Li2PtO3 (C2/m)

The starting structure is a calculated one from the Open Quantum Materials Database.

How was it computed?
Our DFT code relaxed the cell in r2SCAN, with our DFT code's soft PAW datasets, plane waves to 500 eV, Gaussian smearing of 0.02 eV. That geometry also served for the hybrid HSE06 (our DFT code). A copy was also relaxed with PBEsol (our DFT code).

Computing times, on virtual CPUs of a shared AMD EPYC server
Method | k-points | One run
r2SCAN (our DFT code) | 6×6×6 | 64 s on 1 CPU
r2SCAN (VASP) | 6×6×6 | not given
PBEsol (our DFT code) | 6×6×6 | 38 s on 1 CPU
OFR2 (VASP) | 6×6×6 | not given
r2SCAN+rVV10 (our DFT code) | 6×6×6 | 33 s on 1 CPU
HISS (our DFT code) | 3×3×3 | 50 s on 1 CPU
HSE06 (our DFT code) | 3×3×3 | 57 s on 1 CPU
One run is the wall time to compute the 12-atom cell from scratch, at fixed geometry with those k-points, plus any analysis of its bands, orbitals and charges, which differs between methods. Semilocal runs correct the energies, forces and stresses of HISS (our DFT code) and HSE06 (our DFT code) for a coarse k-mesh, and a single run's time leaves them out.

Spin-orbit coupling is left out of the properties listed below, though the crystal holds Pt. The HSE06 k-mesh is coarse, which can put its gap about 0.1 eV off.

Where are the atoms?
data_Li2PtO3
_symmetry_space_group_name_H-M 'C2/m'
_symmetry_Int_Tables_number 12
_cell_length_a 5.194
_cell_length_b 8.987
_cell_length_c 5.071
_cell_angle_alpha 90
_cell_angle_beta 109.99
_cell_angle_gamma 90
loop_
_atom_site_label
_atom_site_fract_x
_atom_site_fract_y
_atom_site_fract_z
Li1 0 0 0
Li2 0 0.5 0.5
Li3 0 0.3372 0
O1 0.2318 0 0.7357
O2 0.2491 0.1735 0.2668
Pt1 0 0.1667 0.5

Li has 6 O at 2.09 to 2.18 Å; Pt has 6 O at 2.03 Å.

What is known of its stability?
At 0 K, PBEsol finds no imaginary vibration at the zone centre.

What does the calculation predict?
Property | r2SCAN | HSE06 | PBEsol
Band gap (eV) | 2.41 | 3.74 | 1.98
Formation energy (eV/atom) | −1.496 | n/a | −1.404
Volume per atom (Å³) | 9.27 | n/a | 9.25
Bulk modulus (GPa) | n/a | n/a | 112
Harmonic-mean electron mass (m_e) | 1.265 | 1.219 | 1.217
Shear modulus (GPa) | n/a | n/a | 51

In r2SCAN the gap is nearly direct; the valence edge is mainly O p and Pt d; the conduction edge is mainly Pt d and O p. The hybrid HISS in our DFT code disagrees on the band gap, giving 4.69 eV.

What has been measured?
The measured band gap is 2.3 eV (O'Malley et al., 2008), while HSE06 gives 3.74 eV.